Relaxed structures: HfNi2Si2

In HfNi2Si2, one Hf atom in 5 was replaced by Ca, Ag or Cd. All runs used one cell of 25 atoms, in which the atoms and the lattice relaxed.

Ca substituting for Hf in HfNi2Si2 (I4/mmm), 1 in 5, relaxed in r2SCAN:
{"group": "I4/m", "cell": {"a": 8.445, "c": 9.556}, "sites": [["Ca", "2a", 0, 0, 0], ["Hf", "8h", 0.1026, 0.2981, 0.5], ["Ni", "4d", 0, 0.5, 0.25], ["Ni", "16i", 0.1011, 0.7987, 0.2504], ["Si", "4e", 0, 0, 0.3785], ["Si", "16i", 0.1, 0.3034, 0.1211]]}

Ca substituting for Hf in HfNi2Si2 (I4/mmm), 1 in 5, relaxed in PBEsol:
{"group": "I4/m", "cell": {"a": 8.409, "c": 9.546}, "sites": [["Ca", "2a", 0, 0, 0], ["Hf", "8h", 0.1024, 0.2983, 0.5], ["Ni", "4d", 0, 0.5, 0.25], ["Ni", "16i", 0.101, 0.7988, 0.2505], ["Si", "4e", 0, 0, 0.3788], ["Si", "16i", 0.0999, 0.3029, 0.1208]]}

Ca substituting for Hf in HfNi2Si2 (I4/mmm), 1 in 5, relaxed in r2SCAN+SOC:
{"group": "I4/m", "cell": {"a": 8.445, "c": 9.551}, "sites": [["Ca", "2a", 0, 0, 0], ["Hf", "8h", 0.1025, 0.2981, 0.5], ["Ni", "4d", 0, 0.5, 0.25], ["Ni", "16i", 0.1011, 0.7987, 0.2504], ["Si", "4e", 0, 0, 0.3785], ["Si", "16i", 0.1, 0.3033, 0.1211]]}

Ag substituting for Hf in HfNi2Si2 (I4/mmm), 1 in 5, relaxed in r2SCAN:
{"group": "I4/m", "cell": {"a": 8.371, "c": 9.596}, "sites": [["Ag", "2a", 0, 0, 0], ["Hf", "8h", 0.1023, 0.2981, 0.5], ["Ni", "4d", 0, 0.5, 0.25], ["Ni", "16i", 0.1003, 0.7986, 0.2477], ["Si", "4e", 0, 0, 0.38], ["Si", "16i", 0.101, 0.3024, 0.1205]]}

Ag substituting for Hf in HfNi2Si2 (I4/mmm), 1 in 5, relaxed in PBEsol:
{"group": "I4/m", "cell": {"a": 8.329, "c": 9.595}, "sites": [["Ag", "2a", 0, 0, 0], ["Hf", "8h", 0.1021, 0.2983, 0.5], ["Ni", "4d", 0, 0.5, 0.25], ["Ni", "16i", 0.1002, 0.7987, 0.2476], ["Si", "4e", 0, 0, 0.3804], ["Si", "16i", 0.1011, 0.3021, 0.1201]]}

Ag substituting for Hf in HfNi2Si2 (I4/mmm), 1 in 5, relaxed in r2SCAN+SOC:
{"group": "I4/m", "cell": {"a": 8.371, "c": 9.592}, "sites": [["Ag", "2a", 0, 0, 0], ["Hf", "8h", 0.1022, 0.298, 0.5], ["Ni", "4d", 0, 0.5, 0.25], ["Ni", "16i", 0.1002, 0.7986, 0.2476], ["Si", "4e", 0, 0, 0.38], ["Si", "16i", 0.1011, 0.3024, 0.1205]]}

Cd substituting for Hf in HfNi2Si2 (I4/mmm), 1 in 5, relaxed in r2SCAN:
{"group": "I4/m", "cell": {"a": 8.432, "c": 9.516}, "sites": [["Cd", "2a", 0, 0, 0], ["Hf", "8h", 0.1024, 0.2974, 0.5], ["Ni", "4d", 0, 0.5, 0.25], ["Ni", "16i", 0.0998, 0.8001, 0.2448], ["Si", "4e", 0, 0, 0.3791], ["Si", "16i", 0.1029, 0.306, 0.1216]]}

Cd substituting for Hf in HfNi2Si2 (I4/mmm), 1 in 5, relaxed in PBEsol:
{"group": "I4/m", "cell": {"a": 8.399, "c": 9.505}, "sites": [["Cd", "2a", 0, 0, 0], ["Hf", "8h", 0.1023, 0.2976, 0.5], ["Ni", "4d", 0, 0.5, 0.25], ["Ni", "16i", 0.0995, 0.8003, 0.2443], ["Si", "4e", 0, 0, 0.3792], ["Si", "16i", 0.1033, 0.3062, 0.1213]]}

Cd substituting for Hf in HfNi2Si2 (I4/mmm), 1 in 5, relaxed in r2SCAN+SOC:
{"group": "I4/m", "cell": {"a": 8.431, "c": 9.514}, "sites": [["Cd", "2a", 0, 0, 0], ["Hf", "8h", 0.1023, 0.2974, 0.5], ["Ni", "4d", 0, 0.5, 0.25], ["Ni", "16i", 0.0998, 0.8001, 0.2448], ["Si", "4e", 0, 0, 0.3791], ["Si", "16i", 0.1029, 0.3061, 0.1215]]}
